Relaxed structures: LuVO4

In LuVO4, one V atom in 4 was replaced by Ga or Se. All runs used one cell of 24 atoms, in which the atoms and the lattice relaxed.

Ga substituting for V in LuVO4 (C2/c), 1 in 4, spin-polarized, relaxed in HSE06:
24
Lattice="-3.5681 -5.5273 0.0428 3.5681 -5.5273 -0.0428 0.0259 0 7.0571" pbc="T T T"
O 0.662 -3.224 0.418
O 1.27 -5.992 0.555
Ga -0.889 -4.278 0.893
Lu 2.679 -4.215 0.85
O -3.048 -5.992 1.231
O 1.129 -8.751 1.325
O -1.388 -7.871 2.234
O -0.482 -5.054 2.453
V 0.842 -1.366 2.621
Lu 0.82 -6.814 2.67
O 2.324 -5.039 2.986
O -0.568 -2.239 2.973
O 0.536 -8.769 3.991
O -2.309 -6.045 4.08
V -0.876 -9.651 4.421
Lu -0.876 -4.154 4.421
O 0.557 -6.045 4.763
O 1.28 -3.242 4.809
O 3.061 -5.039 5.771
O -1.184 -2.239 5.869
V 0.974 -6.894 6.179
Lu -2.571 -6.814 6.173
O -1.27 -5.054 6.39
O -0.364 -7.871 6.609

Ga substituting for V in LuVO4 (C2/c), 1 in 4, spin-polarized, relaxed in PBEsol:
24
Lattice="-3.5259 -5.4421 0.0265 3.5259 -5.4421 -0.0265 0.058 0 7.0571" pbc="T T T"
O 0.672 -3.14 0.488
O 1.246 -5.893 0.559
Lu -0.874 -9.508 0.889
Ga -0.874 -4.082 0.889
O -2.994 -5.893 1.218
O 1.106 -8.582 1.263
O -1.218 -7.706 2.306
O -0.478 -5.021 2.438
Lu 0.875 -6.802 2.631
V 0.887 -1.356 2.62
O 2.299 -4.982 2.958
O -0.535 -2.253 3
O 0.576 -8.632 4.036
O -2.284 -5.911 4.078
Lu -0.845 -4.099 4.417
V 2.681 -4.092 4.391
O 0.594 -5.911 4.756
O 1.259 -3.19 4.773
O 3.062 -4.982 5.823
O -1.155 -2.253 5.835
Lu -2.566 -6.802 6.204
V 0.949 -6.798 6.188
O -1.212 -5.021 6.397
O -0.472 -7.706 6.529

Ga substituting for V in LuVO4 (C2/c), 1 in 4, spin-polarized, relaxed in r2SCAN:
24
Lattice="-3.5551 -5.491 0.0513 3.5551 -5.491 -0.0513 0.0088 0 7.0491" pbc="T T T"
O 0.672 -3.187 0.44
O 1.267 -5.952 0.559
Lu 2.667 -4.173 0.843
Ga -0.888 -4.191 0.894
O -3.043 -5.952 1.229
O 1.108 -8.678 1.297
O -1.354 -7.826 2.257
O -0.504 -5.031 2.443
Lu 0.812 -6.791 2.644
V 0.832 -1.357 2.622
O 2.313 -5.023 2.959
O -0.592 -2.239 2.976
O 0.543 -8.703 4
O -2.318 -5.993 4.103
V -0.883 -9.594 4.419
Lu -0.883 -4.132 4.419
O 0.551 -5.993 4.734
O 1.245 -3.212 4.786
O 3.031 -5.023 5.776
O -1.175 -2.239 5.861
Lu -2.579 -6.791 6.193
V 0.957 -6.848 6.163
O -1.262 -5.031 6.394
O -0.412 -7.826 6.58

Se substituting for V in LuVO4 (C2/c), 1 in 4, spin-polarized, relaxed in HSE06:
24
Lattice="-3.4824 -5.5232 -0.0169 3.4824 -5.5232 0.0169 0.1454 0 7.1682" pbc="T T T"
O 0.455 -3.348 0.508
O 1.219 -6.032 0.579
Se -0.852 -4.361 0.892
Lu 2.63 -4.167 0.909
O -2.924 -6.032 1.205
O 1.323 -8.871 1.292
O -1.153 -7.791 2.26
O -0.29 -4.941 2.522
V -2.552 -6.882 2.665
Lu 0.936 -6.886 2.736
O 2.36 -5.028 3.057
O -0.473 -2.22 3.082
O 0.604 -8.751 4.113
O -2.161 -6.018 4.085
V 2.703 -4.158 4.493
Lu -0.78 -4.077 4.476
O 0.602 -6.018 4.867
O 1.319 -3.228 4.855
O 3.045 -5.028 5.929
O -1.086 -2.22 5.87
Lu -2.495 -6.886 6.216
V 0.992 -6.882 6.287
O -1.269 -4.941 6.429
O -0.406 -7.791 6.692

Se substituting for V in LuVO4 (C2/c), 1 in 4, spin-polarized, relaxed in PBEsol:
24
Lattice="-3.4602 -5.4619 -0.0223 3.4602 -5.4619 0.0223 0.1556 0 7.1701" pbc="T T T"
O 0.485 -3.261 0.519
O 1.192 -5.938 0.599
Se -0.846 -4.3 0.891
Lu 2.615 -4.115 0.913
O -2.883 -5.938 1.182
O 1.284 -8.723 1.284
O -1.123 -7.714 2.267
O -0.314 -4.925 2.537
V -2.525 -6.788 2.669
Lu 0.941 -6.821 2.728
O 2.357 -4.995 3.028
O -0.47 -2.217 3.079
O 0.618 -8.651 4.12
O -2.155 -5.935 4.124
V 2.692 -4.14 4.498
Lu -0.768 -4.042 4.476
O 0.619 -5.935 4.827
O 1.307 -3.189 4.854
O -1.066 -2.217 5.873
O 3.028 -4.995 5.968
Lu 0.984 -1.359 6.246
V 0.99 -6.788 6.283
O -1.222 -4.925 6.415
O -0.412 -7.714 6.685

Se substituting for V in LuVO4 (C2/c), 1 in 4, spin-polarized, relaxed in r2SCAN:
24
Lattice="-3.4779 -5.4918 -0.0189 3.4779 -5.4918 0.0189 0.1492 0 7.1762" pbc="T T T"
O 0.469 -3.304 0.516
O 1.215 -5.991 0.594
Se -0.851 -4.325 0.892
Lu 2.627 -4.142 0.911
O -2.917 -5.991 1.191
O 1.307 -8.796 1.287
O -1.136 -7.753 2.266
O -0.3 -4.927 2.534
Lu 0.939 -6.852 2.734
V -2.546 -6.837 2.671
O 2.365 -5.013 3.039
O -0.481 -2.22 3.085
O 0.615 -8.695 4.125
O -2.165 -5.97 4.113
Lu -0.776 -4.059 4.48
V 2.702 -4.148 4.499
O 0.613 -5.97 4.848
O 1.31 -3.203 4.855
O -1.072 -2.22 5.876
O 3.038 -5.013 5.959
Lu 0.986 -1.361 6.245
V 0.994 -6.837 6.29
O -1.252 -4.927 6.427
O -0.417 -7.753 6.694
